Computed properties of Ti2AgAl (P4/mmm)

Ti2AgAl was derived from Ti2RuAl (P4/mmm; itself made from TiRu by substitution) by replacing Ru by Ag.

How was it computed?
PBE: plane-wave DFT (VASP), gave the structure
PET-OMat-S: machine-learned potential, relaxed for itself

Computing times, on virtual CPUs of a shared server
Method | k-points | One run
PBE (VASP) | 13×13×7 | not given
MS2 (GPAW) | 13×13×7 | 4.9 min on 2 CPUs
PET-OMat-S | n/a | under 1 s on 1 CPU
One run is the wall time to compute the 4-atom cell from scratch, at fixed geometry with those k-points, plus any analysis of its bands, orbitals and charges, which differs between methods.

The cell's proportions changed by 45% as it relaxed. The plasma energy is the unscreened one, from the bands' slopes on the Fermi surface, which was sampled on a fine grid of its own, and not on the k-mesh. It is not the plasmon's energy, which is shifted by transitions between bands. Among metals that have been measured, Drude fits to optical data mostly come within 10% of such values for simple and noble metals. They are up to about 40% lower for transition metals and their compounds, and lower still for strongly correlated ones. The mean over directions is a root mean square, and can be far from the value in any one direction: here the values in the basal plane and along c differ by a factor of up to 1.5. The product ρλ of resistivity and mean free path follows from the Fermi surface alone, which was sampled on a fine grid of its own, and not on the k-mesh. It assumes one mean free path λ for all electrons, and gives neither ρ nor λ by itself. The smaller it is, the less resistivity a thin film's or wire's surfaces add. As a guide to real films it is rough: among metals that have been measured, fits to resistivity against thickness match it for some, and are larger for most, at times tenfold. The mean over directions is a harmonic one, and can be far from the value in any one direction: here the values in the basal plane and along c differ by a factor of up to 2.3.

Where are the atoms?
Tetragonal, P4/mmm (No. 123), with a = 2.862 Å, c = 8.119 Å
Al 1c (1/2, 1/2, 0)
Ti 2g (0, 0, 0.240)
Ag 1d (1/2, 1/2, 1/2)

What does the calculation predict?
Property | PBE | PET-OMat-S
Formation energy (eV/atom) | −0.191 | −0.193
Volume per atom (Å³) | 16.63 | 16.64
Drude plasma energy (mean over directions), in eV | 4.13 | n/a
Resistivity times mean free path, ρλ (mean over directions), in 10⁻¹⁶ Ω m² | 9.0 | n/a

It has no band gap in PBE, and the states at the Fermi level are mainly Ti d.

What is known of its stability?
At 0 K, PET-OMat-S finds no imaginary vibration in a supercell of 64 atoms.